Relaxed structures: AuInSn

Films of AuInSn with (11-20) faces were cut to different thicknesses. Each has the bulk's composition, and bare surfaces. Indices refer to the conventional cell of the ordered crystal (R-3m). On the cubic axes of the simpler crystal in which In and Sn aren't told apart, (11-20) is of the type {110}. The in-plane lattice was held at the bulk's, and all atoms relaxed.

The (11-20) surface of AuInSn (R-3m), 4.7 Å film, relaxed in PBEsol:
12
Lattice="8.0882 0 0 -2.6956 7.6251 0 0 0 15.3347" pbc="T T F"
Sn 6.734 0.955 6.419
Sn -1.342 6.67 6.419
In 3.976 2.879 6.48
In 1.417 4.746 6.48
Au 1.298 1.883 6.639
Au 4.095 5.742 6.639
Au 5.442 1.929 8.696
Au -0.05 5.696 8.696
In 2.764 0.933 8.855
Sn 0.006 2.858 8.916
Sn 5.386 4.767 8.916
In 2.628 6.692 8.855

The (11-20) surface of AuInSn (R-3m), 7.0 Å film, relaxed in PBEsol:
18
Lattice="8.0882 0 0 -2.6956 7.6251 0 0 0 17.6693" pbc="T T F"
Sn 6.732 0.939 6.376
In 4.028 2.842 6.445
In 1.365 4.783 6.445
Sn -1.34 6.686 6.376
Au 1.327 1.869 6.664
Au 4.066 5.756 6.664
In 2.787 0.916 8.835
Au 5.477 1.876 8.835
Sn -0.019 2.909 8.835
Sn 5.411 4.716 8.835
Au -0.084 5.749 8.835
In 2.606 6.709 8.835
Au 1.327 1.869 11.006
Au 4.066 5.756 11.006
In 4.028 2.842 11.224
In 1.365 4.783 11.224
Sn 6.732 0.939 11.293
Sn -1.34 6.686 11.293

The (11-20) surface of AuInSn (R-3m), 9.3 Å film, relaxed in PBEsol:
24
Lattice="8.0882 0 0 -2.6956 7.6251 0 0 0 20.004" pbc="T T F"
Sn 6.68 0.975 6.438
In 4.037 2.845 6.423
In 1.355 4.78 6.423
Sn -1.287 6.65 6.438
Au 1.344 1.849 6.662
Au 4.048 5.776 6.662
In 2.778 0.931 8.839
Sn -0.01 2.911 8.784
Sn 5.403 4.714 8.784
In 2.614 6.694 8.839
Au 5.444 1.899 8.939
Au -0.052 5.726 8.939
Au 1.296 1.914 11.065
Au 4.096 5.711 11.065
Sn 6.75 0.901 11.22
In 3.962 2.881 11.165
In 1.431 4.744 11.165
Sn -1.358 6.724 11.22
Au 5.396 1.964 13.342
Au -0.003 5.661 13.342
In 2.703 0.967 13.581
Sn 0.061 2.838 13.566
Sn 5.332 4.787 13.566
In 2.689 6.658 13.581
